Crystal record: Cd9Zn2HgS12 (Cm)

Cd9Zn2HgS12 was built from Cd3ZnS4 (Cm; itself made from CdS by substitution) by replacing 33.3% of the Zn by Hg in an ordered pattern.

How was it computed?
Structure relaxed by r2SCAN in the program VASP. Also run on that structure: the hybrid PBE0@PBE (GPAW).

Computing times, on virtual CPUs of a shared server
Method | k-points | One run
r2SCAN (VASP) | 3×2×2 | not given
r2SCAN (GPAW) | 3×2×2 | 21 min on 8 CPUs
r2SCAN+D4 (VASP) | 3×2×2 | not given
PBE0@PBE (GPAW) | 2×1×1 | 98 s on 6 CPUs
One run is the wall time to compute the 24-atom cell from scratch, at fixed geometry with those k-points, plus any analysis of its bands, orbitals and charges, which differs between methods.

Spin-orbit coupling is left out of the properties listed below, though the crystal holds Hg. The formation energy's elemental references include the S8 molecule.

Where are the atoms?
The crystal is monoclinic, Cm (No. 8), with a = 15.169 Å, b = 12.308 Å, c = 7.110 Å, β = 117.9°. Its sites are S 4b (0.0626, 0.3350, 0.732), 2a (0.0600, 0, 0.731), 2a (0.8186, 0, 0.143), 4b (0.3100, 0.1655, 0.164), 2a (0.5580, 0, 0.221), 4b (0.0734, 0.1682, 0.238), 4b (0.3074, 0.3200, 0.632), 2a (0.2998, 0, 0.618); Hg 2a (0.7504, 0, 0.414); Zn 4b (0.2492, 0.1633, 0.414); Cd 4b (0.2510, 0.3301, 0.919), 2a (0.2499, 0, 0.919), 2a (0.0086, 0, 0.339), 4b (0.0004, 0.3313, 0.336), 4b (0.4974, 0.3312, 0.834), 2a (0.4900, 0, 0.820).

What is known of its stability?
At 0 K, the machine-learned potential PET-OMat-S finds no imaginary vibration in a supercell of 48 atoms. Its r2SCAN energy of mixing from Cd3ZnS4 and Cd3HgS4 in the Cm structure is −3 meV/atom.

What does the calculation predict?
Property | Method and value
Band gap (eV) | r2SCAN gives 1.50, PBE0@PBE gives 2.80
Formation energy (eV/atom) | r2SCAN gives −0.767
Volume per atom (Å³) | r2SCAN gives 24.44
Harmonic-mean electron mass (m_e) | r2SCAN gives 0.155

In r2SCAN the gap is direct in this ordered cell; the valence edge is mainly S p; the conduction edge is mainly S s and Cd s.